Relaxed structures: Ti2NbN3

Biaxial strain was applied to Ti2NbN3 in the (001) plane. Positive strain is tensile. Indices refer to the conventional cell of the ordered crystal (C2/m). On the cubic axes of the simpler crystal in which Ti and Nb aren't told apart, (001) is of the type {111}. The atoms and the rest of the lattice relaxed, so that the only stress is the imposed one.

Ti2NbN3 (C2/m), relaxed in PBEsol (VASP):
{"group": "C2/m", "cell": {"a": 15.654, "b": 3.01, "c": 5.244, "beta": 109.35}, "sites": [["N", "4i", 0.0805, 0, 0.7423], ["N", "4i", 0.0817, 0.5, 0.2515], ["N", "4i", 0.248, 0.5, 0.7313], ["Nb", "4i", 0.1678, 0.5, 0.0005], ["Ti", "2a", 0, 0, 0], ["Ti", "2d", 0, 0.5, 0.5], ["Ti", "4i", 0.1649, 0, 0.4974]]}

Ti2NbN3 (C2/m), -1% biaxial strain in the (001) plane, relaxed in PBEsol (VASP):
{"group": "C2/m", "cell": {"a": 15.498, "b": 2.98, "c": 5.28, "beta": 109.0}, "sites": [["N", "4i", 0.0805, 0, 0.7416], ["N", "4i", 0.0816, 0.5, 0.2515], ["N", "4i", 0.2476, 0.5, 0.7301], ["Nb", "4i", 0.168, 0.5, 0.0008], ["Ti", "2a", 0, 0, 0], ["Ti", "2d", 0, 0.5, 0.5], ["Ti", "4i", 0.1646, 0, 0.496]]}

Ti2NbN3 (C2/m), -2% biaxial strain in the (001) plane, relaxed in PBEsol (VASP):
{"group": "C2/m", "cell": {"a": 15.341, "b": 2.95, "c": 5.317, "beta": 108.66}, "sites": [["N", "4i", 0.0806, 0, 0.7409], ["N", "4i", 0.0815, 0.5, 0.2515], ["N", "4i", 0.2473, 0.5, 0.7288], ["Nb", "4i", 0.1682, 0.5, 0.001], ["Ti", "2a", 0, 0, 0], ["Ti", "2d", 0, 0.5, 0.5], ["Ti", "4i", 0.1644, 0, 0.4945]]}

Ti2NbN3 (C2/m), -3% biaxial strain in the (001) plane, relaxed in PBEsol (VASP):
{"group": "C2/m", "cell": {"a": 15.185, "b": 2.92, "c": 5.355, "beta": 108.31}, "sites": [["N", "4i", 0.0807, 0, 0.7403], ["N", "4i", 0.0814, 0.5, 0.2514], ["N", "4i", 0.247, 0.5, 0.7277], ["Nb", "4i", 0.1683, 0.5, 0.0011], ["Ti", "2a", 0, 0, 0], ["Ti", "2d", 0, 0.5, 0.5], ["Ti", "4i", 0.164, 0, 0.493]]}

Ti2NbN3 (C2/m), -3% biaxial strain in the (001) plane, other dimensions held, relaxed in PBEsol (VASP):
{"group": "C2/m", "cell": {"a": 15.185, "b": 2.92, "c": 5.226, "beta": 108.81}, "sites": [["N", "4i", 0.0803, 0, 0.7408], ["N", "4i", 0.0813, 0.5, 0.2516], ["N", "4i", 0.2473, 0.5, 0.7281], ["Nb", "4i", 0.168, 0.5, 0.0011], ["Ti", "2a", 0, 0, 0], ["Ti", "2d", 0, 0.5, 0.5], ["Ti", "4i", 0.1642, 0, 0.495]]}
